Relaxed structures: ZnGeAs2

In ZnGeAs2, one Zn atom in 8 was replaced by Fe, Ni or Te. All runs used one cell of 32 atoms, in which the atoms and the lattice relaxed.

ZnGeAs2 (I-42d), relaxed in HSE12s (our DFT code):
{"group": "I-42d", "cell": {"a": 5.703, "c": 11.199}, "sites": [["As", "8d", 0.2446, 0.25, 0.625], ["Ge", "4b", 0, 0, 0.5], ["Zn", "4a", 0, 0, 0]]}

ZnGeAs2 (I-42d), relaxed in LDA (CP2K):
{"group": "I-42d", "cell": {"a": 5.615, "c": 11.047}, "sites": [["As", "8d", 0.2498, 0.25, 0.125], ["Ge", "4b", 0, 0, 0.5], ["Zn", "4a", 0, 0, 0]]}

Fe substituting for Zn in ZnGeAs2 (I-42d), 1 in 8, spin-polarized, relaxed in r2SCAN (our DFT code):
{"group": "I-4", "cell": {"a": 8.043, "c": 22.282}, "sites": [["As", "8g", 0.0004, 0.751, 0.3123], ["As", "8g", 0.0005, 0.7499, 0.8129], ["As", "8g", 0.0009, 0.2482, 0.5616], ["As", "8g", 0.0012, 0.251, 0.0625], ["Fe", "2b", 0, 0, 0.5], ["Ge", "4e", 0, 0, 0.2495], ["Ge", "4f", 0, 0.5, 0.5003], ["Ge", "8g", 0.2491, 0.7505, 0.3751], ["Zn", "2a", 0, 0, 0], ["Zn", "2c", 0, 0.5, 0.25], ["Zn", "2d", 0, 0.5, 0.75], ["Zn", "8g", 0.2493, 0.25, 0.3754]]}

Fe substituting for Zn in ZnGeAs2 (I-42d), 1 in 8, spin-polarized, relaxed in PBEsol (our DFT code) (doubtful):
{"group": "I-4", "cell": {"a": 7.966, "c": 22.341}, "sites": [["As", "8g", 0.0008, 0.2534, 0.8138], ["As", "8g", 0.0015, 0.2494, 0.0629], ["As", "8g", 0.0016, 0.2498, 0.3119], ["As", "8g", 0.0038, 0.7648, 0.5585], ["Fe", "2b", 0, 0, 0.5], ["Ge", "4e", 0, 0, 0.2484], ["Ge", "4f", 0, 0.5, 0.0005], ["Ge", "8g", 0.2451, 0.247, 0.6244], ["Zn", "2a", 0, 0, 0], ["Zn", "2c", 0, 0.5, 0.25], ["Zn", "2d", 0, 0.5, 0.75], ["Zn", "8g", 0.248, 0.2498, 0.3758]]}

Fe substituting for Zn in ZnGeAs2 (I-42d), 1 in 8, spin-polarized, relaxed in HSE06 (our DFT code):
{"group": "I-4", "cell": {"a": 8.079, "c": 22.376}, "sites": [["As", "8g", 0.0018, 0.7519, 0.8126], ["As", "8g", 0.002, 0.7522, 0.3124], ["As", "8g", 0.0022, 0.2523, 0.0625], ["As", "8g", 0.0028, 0.2524, 0.5623], ["Fe", "2b", 0, 0, 0.5], ["Ge", "4e", 0, 0, 0.2499], ["Ge", "4f", 0, 0.5, 0.5002], ["Ge", "8g", 0.2498, 0.25, 0.125], ["Zn", "2a", 0, 0, 0], ["Zn", "2c", 0, 0.5, 0.25], ["Zn", "2d", 0, 0.5, 0.75], ["Zn", "8g", 0.2497, 0.2499, 0.3752]]}

Fe substituting for Zn in ZnGeAs2 (I-42d), 1 in 8, spin-polarized, relaxed in HSE12s (our DFT code):
{"group": "I-4", "cell": {"a": 8.087, "c": 22.354}, "sites": [["As", "8g", 0.0024, 0.753, 0.8124], ["As", "8g", 0.0029, 0.253, 0.0624], ["As", "8g", 0.0029, 0.7528, 0.3125], ["As", "8g", 0.0036, 0.2547, 0.5629], ["Fe", "2b", 0, 0, 0.5], ["Ge", "4e", 0, 0, 0.2501], ["Ge", "4f", 0, 0.5, 0.5004], ["Ge", "8g", 0.2493, 0.2495, 0.1252], ["Zn", "2a", 0, 0, 0], ["Zn", "2c", 0, 0.5, 0.25], ["Zn", "2d", 0, 0.5, 0.75], ["Zn", "8g", 0.2497, 0.7499, 0.1249]]}

Ni substituting for Zn in ZnGeAs2 (I-42d), 1 in 8, relaxed in r2SCAN (our DFT code):
{"group": "I-4", "cell": {"a": 7.976, "c": 22.401}, "sites": [["As", "8g", 0.0003, 0.2488, 0.3123], ["As", "8g", 0.0009, 0.7479, 0.8138], ["As", "8g", 0.002, 0.2506, 0.0626], ["As", "8g", 0.0031, 0.7635, 0.5582], ["Ge", "4e", 0, 0, 0.2487], ["Ge", "4f", 0, 0.5, 0.0002], ["Ge", "8g", 0.2449, 0.2471, 0.6239], ["Ni", "2b", 0, 0, 0.5], ["Zn", "2a", 0, 0, 0], ["Zn", "2c", 0, 0.5, 0.25], ["Zn", "2d", 0, 0.5, 0.75], ["Zn", "8g", 0.2489, 0.249, 0.3759]]}

Ni substituting for Zn in ZnGeAs2 (I-42d), 1 in 8, relaxed in PBEsol (our DFT code):
{"group": "I-4", "cell": {"a": 7.95, "c": 22.368}, "sites": [["As", "8g", 0, 0.7467, 0.8138], ["As", "8g", 0.0012, 0.2497, 0.0625], ["As", "8g", 0.0015, 0.25, 0.3125], ["As", "8g", 0.0051, 0.7656, 0.558], ["Ge", "4e", 0, 0, 0.2487], ["Ge", "4f", 0, 0.5, 0.5001], ["Ge", "8g", 0.2441, 0.2469, 0.6237], ["Ni", "2b", 0, 0, 0.5], ["Zn", "2a", 0, 0, 0], ["Zn", "2c", 0, 0.5, 0.25], ["Zn", "2d", 0, 0.5, 0.75], ["Zn", "8g", 0.2492, 0.7507, 0.6241]]}
